Relaxed structures: Cs2AgYF6

The Ag and Y atoms of Cs2AgYF6 were arranged in different patterns on the sites that they share. All patterns used one cell of 20 atoms with 4 of these sites, and the atoms and the lattice relaxed.

Cs2AgYF6 (I4/mmm), relaxed in LDA (Quantum ESPRESSO):
{"group": "I4/mmm", "cell": {"a": 6.345, "c": 8.972}, "sites": [["Ag", "2b", 0, 0, 0.5], ["Cs", "4d", 0, 0.5, 0.25], ["F", "4e", 0, 0, 0.2375], ["F", "8h", 0.2374, 0.2374, 0], ["Y", "2a", 0, 0, 0]]}

Cs2AgYF6 (P4/mmm), P4/mmm order with 67% unlike pairs, relaxed in LDA (Quantum ESPRESSO):
{"group": "P4/mmm", "cell": {"a": 6.491, "c": 4.356}, "sites": [["Ag", "1a", 0, 0, 0], ["Cs", "2e", 0, 0.5, 0.5], ["F", "1b", 0, 0, 0.5], ["F", "1d", 0.5, 0.5, 0.5], ["F", "4j", 0.2707, 0.2707, 0], ["Y", "1c", 0.5, 0.5, 0]]}

Cs2AgYF6 (P4/mmm), P4/mmm order with 67% unlike pairs, relaxed in PBE (GPAW):
{"group": "P4/mmm", "cell": {"a": 6.908, "c": 4.463}, "sites": [["Ag", "1a", 0, 0, 0], ["Cs", "2e", 0, 0.5, 0.5], ["F", "1b", 0, 0, 0.5], ["F", "1d", 0.5, 0.5, 0.5], ["F", "4j", 0.2801, 0.2801, 0], ["Y", "1c", 0.5, 0.5, 0]]}

Cs2AgYF6 (P4/mmm), P4/mmm order with 33% unlike pairs, relaxed in LDA (Quantum ESPRESSO):
{"group": "P4/mmm", "cell": {"a": 4.401, "c": 9.651}, "sites": [["Ag", "1b", 0, 0, 0.5], ["Cs", "2h", 0.5, 0.5, 0.3021], ["F", "2e", 0, 0.5, 0.5], ["F", "2f", 0, 0.5, 0], ["F", "2g", 0, 0, 0.2166], ["Y", "1a", 0, 0, 0]]}

Cs2AgYF6 (P4/mmm), P4/mmm order with 33% unlike pairs, relaxed in PBE (GPAW):
{"group": "P4/mmm", "cell": {"a": 4.531, "c": 10.601}, "sites": [["Ag", "1b", 0, 0, 0.5], ["Cs", "2h", 0.5, 0.5, 0.3041], ["F", "2e", 0, 0.5, 0.5], ["F", "2f", 0, 0.5, 0], ["F", "2g", 0, 0, 0.2003], ["Y", "1a", 0, 0, 0]]}
